Relaxed structures: HfS2

In HfS2, every S atom was replaced by O, Se or Te. Each began in the structure of HfS2, and the atoms and the lattice relaxed within its symmetry.

HfS2 (P-3m1), relaxed in vdW-DF-cx (SIESTA):
{"group": "P-3m1", "cell": {"a": 3.602, "c": 5.833}, "sites": [["Hf", "1a", 0, 0, 0], ["S", "2d", "1/3", "2/3", 0.2505]]}

HfO2 (P-3m1), relaxed in LDA (Quantum ESPRESSO):
{"group": "P-3m1", "cell": {"a": 3.177, "c": 4.549}, "sites": [["Hf", "1a", 0, 0, 0], ["O", "2d", "1/3", "2/3", 0.2076]]}

HfO2 (P-3m1), relaxed in r2SCAN+rVV10 (VASP):
{"group": "P-3m1", "cell": {"a": 3.215, "c": 4.534}, "sites": [["Hf", "1a", 0, 0, 0], ["O", "2d", "1/3", "2/3", 0.2107]]}

HfSe2 (P-3m1), relaxed in LDA (Quantum ESPRESSO):
{"group": "P-3m1", "cell": {"a": 3.656, "c": 5.975}, "sites": [["Hf", "1a", 0, 0, 0], ["Se", "2d", "1/3", "2/3", 0.2614]]}

HfTe2 (P-3m1), relaxed in vdW-DF-cx (SIESTA):
{"group": "P-3m1", "cell": {"a": 3.934, "c": 6.675}, "sites": [["Hf", "1a", 0, 0, 0], ["Te", "2d", "1/3", "2/3", 0.266]]}

HfSe2 (P-3m1), held on the lattice of HfS2, relaxed in LDA (Quantum ESPRESSO):
{"group": "P-3m1", "cell": {"a": 3.549, "c": 5.676}, "sites": [["Hf", "1a", 0, 0, 0], ["Se", "2d", "1/3", "2/3", 0.2797]]}

HfSe2 (P-3m1), held on the lattice of HfS2, relaxed in r2SCAN+rVV10 (VASP):
{"group": "P-3m1", "cell": {"a": 3.624, "c": 5.872}, "sites": [["Hf", "1a", 0, 0, 0], ["Se", "2d", "1/3", "2/3", 0.2701]]}
